CdPTe3 (R-3)

CdPTe3 was modelled from MnPTe3 (R-3; itself made from MnPSe3 by substitution) by replacing Mn by Cd.

How was it computed?
rev-vdW-DF2: plane-wave DFT (VASP), gave the structure
HSE03: hybrid DFT (VASP), at the rev-vdW-DF2 geometry
r2SCAN+rVV10: meta-GGA DFT (VASP), at the rev-vdW-DF2 geometry

Computing times, on virtual CPUs of a shared server
Method | k-points | One run
rev-vdW-DF2 (VASP) | 6×6×6 | 2.9 min on 12 CPUs
r2SCAN+rVV10 (VASP) | 6×6×6 | 9.2 min on 6 CPUs
HSE03 (VASP) | 3×3×3 | 8.4 min on 8 CPUs
One run is the wall time to compute the 10-atom cell from scratch, at fixed geometry with those k-points, plus any analysis of its bands, orbitals and charges, which differs between methods.

The HSE03 k-mesh misses a band edge, which was reached by a step of 0.27 eV along the rev-vdW-DF2 bands. Spin-orbit coupling is left out of the properties listed below, though the crystal holds Te. The formation energy's elemental references include orthorhombic P.

What does the calculation predict?
Property | Method and value
Band gap (eV) | rev-vdW-DF2 gives 0.35, HSE03 gives 0.90, r2SCAN+rVV10 gives 0.68
Formation energy (eV/atom) | rev-vdW-DF2 gives −0.055
Volume per atom (Å³) | rev-vdW-DF2 gives 30.17
Harmonic-mean electron mass (m_e) | rev-vdW-DF2 gives 0.151

In rev-vdW-DF2 the gap is indirect; the valence edge is mainly Te p; the conduction edge is mainly Te p, P s and Cd s.

Where are the atoms?
The crystal is trigonal (R-3). Its primitive cell in fractional coordinates:
a, b, c = 8.047, 8.047, 8.047 Å; α, β, γ = 52.28°, 52.28°, 52.28°
P 0.5552 0.5552 0.5552
P 0.4448 0.4448 0.4448
Cd 0.8175 0.8175 0.8175
Cd 0.1825 0.1825 0.1825
Te 0.3745 0.7597 0.0937
Te 0.0937 0.3745 0.7597
Te 0.7597 0.0937 0.3745
Te 0.6255 0.2403 0.9063
Te 0.9063 0.6255 0.2403
Te 0.2403 0.9063 0.6255